Relaxed structures: TiW2

One point defect at a time was put into TiW2: Ti vacancy; W-on-Ti antisite; W vacancy (site 3 of 3). The perfect cell has 36 atoms. Its lattice was held, and the atoms relaxed.

TiW2 (Cmmm), relaxed in PBE:
{"group": "Cmmm", "cell": {"a": 3.172, "b": 13.467, "c": 4.523}, "sites": [["Ti", "4j", 0, 0.1623, 0.5], ["W", "2a", 0, 0, 0], ["W", "2c", 0, 0.5, 0.5], ["W", "4i", 0, 0.3307, 0]]}

A neutral Ti vacancy in TiW2 (Cmmm), 36-atom cell, relaxed in PBE (doubtful: the result may have an error that comes from the set-up or the analysis):
{"group": "Imm2", "cell": {"a": 9.046, "b": 9.517, "c": 13.467}, "sites": [["Ti", "2a", 0, 0, 0.0884], ["Ti", "2a", 0, 0, 0.412], ["Ti", "2b", 0, 0.5, 0.9105], ["Ti", "4d", 0, 0.1629, 0.587], ["Ti", "4d", 0, 0.167, 0.9145], ["Ti", "4d", 0, 0.3331, 0.088], ["Ti", "4d", 0, 0.3403, 0.4181], ["W", "2a", 0, 0, 0.7502], ["W", "2b", 0, 0.5, 0.2519], ["W", "4c", 0.2468, 0, 0.9168], ["W", "4c", 0.2482, 0, 0.2506], ["W", "4c", 0.2485, 0.5, 0.0816], ["W", "4d", 0, 0.1683, 0.2502], ["W", "4d", 0, 0.3394, 0.7437], ["W", "8e", 0.2451, 0.3381, 0.5802], ["W", "8e", 0.2491, 0.3319, 0.9195], ["W", "8e", 0.2497, 0.168, 0.7498]]}

A neutral W-on-Ti antisite in TiW2 (Cmmm), 36-atom cell, relaxed in PBE (doubtful: the result may have an error that comes from the set-up or the analysis):
{"group": "Imm2", "cell": {"a": 9.046, "b": 9.517, "c": 13.467}, "sites": [["Ti", "2a", 0, 0, 0.0874], ["Ti", "2a", 0, 0, 0.4132], ["Ti", "2b", 0, 0.5, 0.9118], ["Ti", "4d", 0, 0.1654, 0.5876], ["Ti", "4d", 0, 0.166, 0.9127], ["Ti", "4d", 0, 0.3332, 0.0876], ["Ti", "4d", 0, 0.3346, 0.4137], ["W", "2a", 0, 0, 0.75], ["W", "2b", 0, 0.5, 0.2498], ["W", "2b", 0, 0.5, 0.5872], ["W", "4c", 0.248, 0, 0.2509], ["W", "4c", 0.2496, 0.5, 0.0805], ["W", "4c", 0.2496, 0, 0.9183], ["W", "4d", 0, 0.167, 0.25], ["W", "4d", 0, 0.3342, 0.7487], ["W", "8e", 0.2485, 0.3336, 0.5809], ["W", "8e", 0.2494, 0.3334, 0.9191], ["W", "8e", 0.2496, 0.3335, 0.2501]]}

A neutral W vacancy (site 3 of 3) in TiW2 (Cmmm), 36-atom cell, relaxed in PBE:
{"group": "Imm2", "cell": {"a": 9.046, "b": 9.517, "c": 13.467}, "sites": [["Ti", "4c", 0.2456, 0, 0.659], ["Ti", "4c", 0.2493, 0, 0.3372], ["Ti", "8e", 0.2402, 0.3387, 0.3384], ["Ti", "8e", 0.25, 0.3304, 0.663], ["W", "2a", 0, 0, 0.1685], ["W", "2a", 0, 0, 0.4992], ["W", "2a", 0, 0, 0.8311], ["W", "2b", 0, 0.5, 0.0003], ["W", "2b", 0, 0.5, 0.6701], ["W", "4c", 0.2499, 0.5, 0.5025], ["W", "4d", 0, 0.1661, 0.3305], ["W", "4d", 0, 0.1671, 0.9996], ["W", "4d", 0, 0.1677, 0.6693], ["W", "4d", 0, 0.3325, 0.8306], ["W", "4d", 0, 0.3361, 0.4997], ["W", "4d", 0, 0.3388, 0.1716], ["W", "8e", 0.2499, 0.3321, 0.9987]]}
